Orthorhombic Ti7CoCu8 from first principles

The starting structure is that of TiCu (P4/nmm), with 1/8 of the Ti replaced by Co in one ordered arrangement.

Method
Structure relaxed by r2SCAN in the program VASP. Also run on that structure: r2SCAN-L (VASP). Relaxed separately: PBEsol (VASP) and the machine-learned potential MACE-MPA-0.

Computing times, on virtual CPUs of a shared AMD EPYC server
Method | k-points | One run
r2SCAN (VASP) | 10×3×5 | not given
r2SCAN (GPAW) | 10×3×5 | 43 min on 8 CPUs
PBEsol (VASP) | 10×3×5 | not given
r2SCAN-L (VASP) | 10×3×5 | not given
MACE-MPA-0 | n/a | 1.2 s on 1 CPU
One run is the wall time to compute the 16-atom cell from scratch, at fixed geometry with those k-points, plus any analysis of its bands, orbitals and charges, which differs between methods.

The properties listed below are for a state with no moment on Co. r2SCAN-L is an orbital-free form of r2SCAN, which takes the density's Laplacian in place of the kinetic energy density. The density of states is a broadened average over interpolated bands, and can be 20% or more from the value at the Fermi level itself. The k-mesh alone can make changes of about 3% in the density of states, so its trend here is hardly resolved.

Properties
Formation energy (eV/atom): r2SCAN gives −0.097, PBEsol gives −0.114, MACE-MPA-0 gives −0.116
Volume per atom (Å³): r2SCAN gives 13.74, PBEsol gives 13.45, MACE-MPA-0 gives 14.06
Bulk modulus (GPa): MACE-MPA-0 gives 137
Density of states within 0.4 eV of E_F (states/eV per atom): r2SCAN gives 0.62, PBEsol gives 0.68, r2SCAN-L gives 0.67

It has no band gap in r2SCAN.

Stability
At 0 K, MACE-MPA-0 finds no imaginary vibration in a supercell of 32 atoms.

Structure
Orthorhombic, Pmm2 (No. 25), with a = 3.098 Å, b = 12.190 Å, c = 5.821 Å
Ti 2h (1/2, 0.1171, 0.626), 2g (0, 0.2492, 0.342), 1b (0, 1/2, 0.350), 2h (1/2, 0.3707, 0.641)
Co 1a (0, 0, 0.414)
Cu 1a (0, 0, 0.897), 2h (1/2, 0.1085, 0.131), 2g (0, 0.2369, 0.890), 1b (0, 1/2, 0.882), 2h (1/2, 0.3739, 0.098)